Relaxed structures: MoSiC2

Films of MoSiC2 with (11-20) faces were cut to different thicknesses. Each has the bulk's composition, and bare surfaces. Indices refer to the conventional cell of the ordered crystal (P63mc). The in-plane lattice was held at the bulk's, and all atoms relaxed.

MoSiC2 (P63mc), relaxed in PBE:
{"group": "P6_3mc", "cell": {"a": 3.113, "c": 11.184}, "sites": [["C", "2a", 0, 0, 0.0148], ["C", "2b", "1/3", "2/3", 0.2402], ["Mo", "2b", "1/3", "2/3", 0.4315], ["Si", "2a", 0, 0, 0.1896]]}

The (11-20) surface of MoSiC2 (P63mc), 4.7 Å film, relaxed in PBE:
24
Lattice="11.1834 0 0 0 5.3929 0 0 0 16.1124" pbc="T T F"
C 5.392 2.458 6.427
C 10.983 2.935 6.427
C 8.406 0.949 6.539
C 2.814 4.444 6.539
Mo 6.478 0.878 6.775
Si 9.251 2.533 6.763
Si 3.659 2.86 6.763
Mo 0.886 4.515 6.775
Si 9.015 0.01 8.056
C 10.905 0.302 8.056
C 2.798 1.758 8.056
Mo 0.674 2.092 8.056
Mo 6.266 3.301 8.056
C 8.39 3.635 8.056
C 5.313 5.09 8.056
Si 3.424 5.383 8.056
Mo 6.478 0.878 9.337
Si 9.251 2.533 9.349
Si 3.659 2.86 9.349
Mo 0.886 4.515 9.337
C 8.406 0.949 9.574
C 2.814 4.444 9.574
C 5.392 2.458 9.686
C 10.983 2.935 9.686

The (11-20) surface of MoSiC2 (P63mc), 6.2 Å film, relaxed in PBE:
32
Lattice="11.1834 0 0 0 5.3929 0 0 0 17.6686" pbc="T T F"
C 5.409 2.509 6.349
C 11.001 2.884 6.349
C 8.371 1.023 6.595
C 2.779 4.37 6.595
Mo 6.42 0.94 6.721
Si 9.277 2.569 6.747
Si 3.685 2.824 6.747
Mo 0.828 4.453 6.721
Si 9.04 0.044 8.018
C 10.959 0.298 7.985
C 2.867 1.754 8.025
C 8.458 3.639 8.025
C 5.367 5.095 7.985
Si 3.448 5.349 8.018
Mo 0.757 2.131 8.089
Mo 6.349 3.262 8.089
Mo 6.349 0.565 9.58
C 8.458 0.942 9.644
C 2.867 4.451 9.644
Mo 0.757 4.828 9.58
C 5.367 2.399 9.684
Si 3.448 2.652 9.651
Si 9.04 2.74 9.651
C 10.959 2.994 9.684
Si 3.685 0.127 10.922
Mo 0.828 1.757 10.947
Mo 6.42 3.636 10.947
Si 9.277 5.266 10.922
C 2.779 1.674 11.073
C 8.371 3.719 11.073
C 11.001 0.188 11.32
C 5.409 5.205 11.32

The (11-20) surface of MoSiC2 (P63mc), 7.8 Å film, relaxed in PBE:
40
Lattice="11.1834 0 0 0 5.3929 0 0 0 19.2249" pbc="T T F"
C 5.404 2.609 6.331
C 10.996 2.784 6.331
C 8.359 0.934 6.605
C 2.768 4.459 6.605
Mo 6.411 0.999 6.712
Mo 0.819 4.394 6.712
Si 9.274 2.475 6.759
Si 3.683 2.918 6.759
Si 3.471 0.032 8.033
C 11.005 0.18 8.026
C 2.887 1.822 8.034
Mo 0.747 2.029 7.989
Mo 6.339 3.364 7.989
C 8.479 3.571 8.034
C 5.413 5.213 8.026
Si 9.063 5.36 8.033
Mo 6.378 0.841 9.612
C 8.485 0.839 9.612
Si 3.415 2.729 9.612
C 5.372 2.666 9.612
Si 9.006 2.664 9.612
C 10.964 2.727 9.612
Mo 0.787 4.551 9.612
C 2.893 4.554 9.612
Si 3.471 0.032 11.192
C 11.005 0.18 11.199
C 2.887 1.822 11.191
Mo 0.747 2.029 11.236
Mo 6.339 3.364 11.236
C 8.479 3.571 11.191
C 5.413 5.213 11.199
Si 9.063 5.36 11.192
Mo 6.411 0.999 12.513
Si 9.274 2.475 12.466
Si 3.683 2.918 12.466
Mo 0.819 4.394 12.513
C 8.359 0.934 12.62
C 2.768 4.459 12.62
C 5.404 2.609 12.894
C 10.996 2.784 12.894
